Crystal record: Li10PNCl4 (Pm)

Li10PNCl4 was modelled from Li5NCl2 (P2/m) by replacing 50% of the N by P in an ordered pattern.

How was it computed?
The geometry is from PBE (VASP, 520 eV cutoff) under symmetry constraints. Single-point runs followed with the hybrid HSE06@PBE (GPAW). Values from the machine-learned potential MACE-MPA-0 follow a separate relaxation.

Computing times, on virtual CPUs of a shared server
Method | k-points | One run
PBE (VASP) | 4×7×3 | not given
mBJ (VASP) | 4×7×3 | not given
HSE06@PBE (GPAW) | 2×4×2 | 1.9 min on 4 CPUs
MACE-MPA-0 | n/a | under 1 s on 1 CPU
One run is the wall time to compute the 16-atom cell from scratch, at fixed geometry with those k-points, plus any analysis of its bands, orbitals and charges, which differs between methods.

The formation energy's elemental references include orthorhombic P.

Where are the atoms?
The crystal is monoclinic (Pm). Its primitive cell in POSCAR format:
Li10PNCl4
1.0
6.9226 0 0.0978
0 3.9184 0
-0.6745 0 9.5736
Li P N Cl
10 1 1 4
Direct
0.4989 0.5 0.7471
0.9978 0 0.7624
0.0449 0 0.2571
0.6117 0 0.4111
0.3285 0 0.1159
0.6891 0 0.927
0.4688 0.5 0.2627
0.2119 0.5 0.3913
0.3401 0 0.5419
0.8068 0.5 0.5864
0.6598 0 0.6708
0.3303 0 0.3267
0.1608 0.5 0.6475
0.0146 0 0.0083
0.4992 0.5 0.0147
0.8368 0.5 0.3291

What does the calculation predict?
Property | Method and value
Band gap (eV) | PBE gives 1.25, HSE06@PBE gives 2.01
Formation energy (eV/atom) | PBE gives −1.155, MACE-MPA-0 gives −1.182
Volume per atom (Å³) | PBE gives 16.25, MACE-MPA-0 gives 16.27
Bulk modulus (GPa) | MACE-MPA-0 gives 29

In PBE the gap is indirect; the valence edge is mainly P p; the conduction edge is mainly Li p. mBJ in the program VASP disagrees on the band gap, giving 2.71 eV.

What is known of its stability?
At 0 K, MACE-MPA-0 finds no imaginary vibration in a supercell of 64 atoms. Its PBE energy of mixing from Li5NCl2 and Li5PCl2 in the P2/m structure is +13 meV/atom.